Relaxed structures: Sc2InN3

Films of Sc2InN3 with (010) faces were cut to different thicknesses. Each has the bulk's composition, and bare surfaces. The in-plane lattice was held at the bulk's, and all atoms relaxed.

The (010) surface of Sc2InN3 (Immm), 4.5 Å film, relaxed in PBEsol (VASP):
12
Lattice="9.579 0 0 0 3.2199 0 0 0 15.2698" pbc="T T F"
N 0 0 6.398
Sc 1.572 1.61 6.544
Sc 8.007 1.61 6.544
N 3.143 0 6.584
N 6.436 0 6.584
In 4.789 1.61 6.58
In 0 0 8.69
Sc 3.218 0 8.725
Sc 6.361 0 8.725
N 1.647 1.61 8.686
N 7.932 1.61 8.686
N 4.789 1.61 8.871

The (010) surface of Sc2InN3 (Immm), 6.8 Å film, relaxed in PBEsol (VASP):
18
Lattice="9.579 0 0 0 3.2199 0 0 0 17.5397" pbc="T T F"
N 0 0 6.515
N 3.125 0 6.516
N 6.454 0 6.516
In 4.789 1.61 6.486
Sc 1.6 1.61 6.596
Sc 7.979 1.61 6.596
In 0 0 8.77
Sc 3.252 0 8.77
Sc 6.327 0 8.77
N 1.719 1.61 8.77
N 4.789 1.61 8.77
N 7.86 1.61 8.77
Sc 1.6 1.61 10.943
Sc 7.979 1.61 10.943
N 0 0 11.024
N 3.125 0 11.023
N 6.454 0 11.023
In 4.789 1.61 11.054

The (010) surface of Sc2InN3 (Immm), 9.1 Å film, relaxed in PBEsol (VASP):
24
Lattice="9.579 0 0 0 3.2199 0 0 0 19.8095" pbc="T T F"
N 0 0 6.473
N 3.139 0 6.544
N 6.44 0 6.544
In 4.789 1.61 6.522
Sc 1.604 1.61 6.58
Sc 7.975 1.61 6.58
In 0 0 8.722
N 1.706 1.61 8.739
N 7.873 1.61 8.739
Sc 3.219 0 8.786
Sc 6.36 0 8.786
N 4.789 1.61 8.828
N 0 0 10.982
Sc 1.57 1.61 11.024
Sc 8.009 1.61 11.024
N 3.083 0 11.071
N 6.496 0 11.071
In 4.789 1.61 11.087
Sc 3.186 0 13.23
Sc 6.393 0 13.23
In 0 0 13.288
N 1.651 1.61 13.265
N 4.789 1.61 13.337
N 7.928 1.61 13.265
